Crystal record: Fe2NiPt5 (I4/mmm)

This crystal was derived from CoNi3 (Pm-3m) by replacing Co by Fe, then replacing 83.3% of the Ni by Pt in an ordered pattern.

How was it computed?
The geometry is from PBEsol (Quantum ESPRESSO, 45 Ry cutoff) under symmetry constraints. Values from the machine-learned potential PET-OMat-S follow a separate relaxation.

Computing times, on virtual CPUs of a shared AMD EPYC server
Method | k-points | One run
PBEsol (Quantum ESPRESSO) | 10×10×10 | 4.5 min on 16 CPUs
PET-OMat-S | n/a | under 1 s on 1 CPU
One run is the wall time to compute the 8-atom cell from scratch, at fixed geometry with those k-points, plus any analysis of its bands, orbitals and charges, which differs between methods.

The density of states is a broadened average over interpolated bands, and can be 20% or more from the value at the Fermi level itself. The spins were started parallel, and another order may lie lower.

Where are the atoms?
The crystal is tetragonal (I4/mmm). Its primitive cell in POSCAR format:
Fe2NiPt5
1.0
3.8294 0 3.7632
0 3.8294 3.7632
-3.8294 0 3.7632
Fe Pt Ni
2 5 1
Direct
0 0 0
0.5 0 0.5
0 0.5 0
0.5 0.5 0.5
0.5 0 0
0 0 0.5
0 0.5 0.5
0.5 0.5 0

What does the calculation predict?
Formation energy (eV/atom): PBEsol gives −0.185, PET-OMat-S gives −0.209
Spin moment per atom (μB): PBEsol gives 1.12
Volume per atom (Å³): PBEsol gives 13.80, PET-OMat-S gives 14.33
Bulk modulus (GPa): PET-OMat-S gives 157
Density of states within 0.4 eV of E_F (states/eV per atom): PBEsol gives 1.02

It has no band gap in PBEsol, and the states at the Fermi level are mainly Fe d and Pt d. The force field EAM disagrees on the bulk modulus, giving 241 GPa.

What is known of its stability?
At 0 K, PET-OMat-S finds no imaginary vibration in a supercell of 64 atoms. Its PBEsol energy of mixing from FeNi3 and FePt3 in the Pm-3m structure is −12 meV/atom.